Computed properties of In2AlF6 (C2/m)

The starting structure is a calculated one from the Alexandria database (agm002270678).

The geometry is from r2SCAN (our DFT code, 500 eV cutoff) under symmetry constraints. Values from PBEsol (our DFT code) and the machine-learned potential SevenNet-l3i5 follow a separate relaxation.

Computing times, on virtual CPUs of a shared AMD EPYC server
Method | k-points | One run
r2SCAN (our DFT code) | 6×6×7 | 43 s on 1 CPU
r2SCAN (VASP) | 6×6×7 | not given
PBEsol (our DFT code) | 6×6×7 | 33 s on 1 CPU
r2SCAN+D4 (our DFT code) | 6×6×7 | 28 s on 1 CPU
HSE06 (our DFT code) | 6×6×7 | 56 s on 4 CPUs
SevenNet-l3i5 | n/a | under 1 s on 1 CPU
One run is the wall time to compute the 9-atom cell from scratch, at fixed geometry with those k-points, plus any analysis of its bands, orbitals and charges, which differs between methods.

The density of states is a broadened average over interpolated bands, and can be 20% or more from the value at the Fermi level itself.

The crystal is monoclinic (C2/m). Its primitive cell in POSCAR format:
In2AlF6
1.0
3.9353 -3.5993 0.0274
3.9353 3.5993 0.0274
-1.881 0 4.3755
F Al In
6 1 2
Direct
0.1404 0.1404 0.7807
0.8596 0.8596 0.2193
0.9804 0.3227 0.2526
0.0196 0.6773 0.7474
0.6773 0.0196 0.7474
0.3227 0.9804 0.2526
0 0 0
0.3719 0.3719 0.6601
0.6281 0.6281 0.3399

At 0 K, PBEsol finds no imaginary vibration at the zone centre, though SevenNet-l3i5 finds almost no stiffness against one strain.

Property | Method and value
Formation energy (eV/atom) | r2SCAN gives −2.951, PBEsol gives −2.668, SevenNet-l3i5 gives −2.765
Volume per atom (Å³) | r2SCAN gives 13.81, PBEsol gives 13.95, SevenNet-l3i5 gives 16.02
Bulk modulus (GPa) | PBEsol gives 52
Density of states at E_F (states/eV per atom) | r2SCAN gives 0.05, PBEsol gives 0.06
Shear modulus (GPa) | PBEsol gives 29
Debye temperature from elasticity (K) | PBEsol gives 335
Highest phonon at Γ (cm⁻¹) | PBEsol gives 587, SevenNet-l3i5 gives 536

It has no band gap in r2SCAN, and the states at the Fermi level are mainly In s and In p. It has none in HSE06 either.